Relaxed structures: BaSnO3

In BaSnO3, a fraction x of the Sn atoms was replaced by Ti. Every composition used one cell of 10 atoms with 2 of these sites, and the atoms and the lattice relaxed.

BaSnO3 (Pm-3m), relaxed in LDA (GPAW):
{"group": "Pm-3m", "cell": {"a": 4.08}, "sites": [["Ba", "1b", 0.5, 0.5, 0.5], ["O", "3d", 0, 0, 0.5], ["Sn", "1a", 0, 0, 0]]}

BaSnO3 (Pm-3m), relaxed in optB86b-vdW (VASP):
{"group": "Pm-3m", "cell": {"a": 4.147}, "sites": [["Ba", "1b", 0.5, 0.5, 0.5], ["O", "3d", 0, 0, 0.5], ["Sn", "1a", 0, 0, 0]]}

Ba2TiSnO6 (Fm-3m), relaxed in LDA (GPAW):
{"group": "Fm-3m", "cell": {"a": 8.025}, "sites": [["Ba", "8c", 0.25, 0.25, 0.25], ["O", "24e", 0, 0, 0.2441], ["Sn", "4b", 0, 0, 0.5], ["Ti", "4a", 0, 0, 0]]}

Ba2TiSnO6 (Fm-3m), relaxed in optB86b-vdW (VASP):
{"group": "Fm-3m", "cell": {"a": 8.139}, "sites": [["Ba", "8c", 0.25, 0.25, 0.25], ["O", "24e", 0, 0, 0.2436], ["Sn", "4b", 0, 0, 0.5], ["Ti", "4a", 0, 0, 0]]}
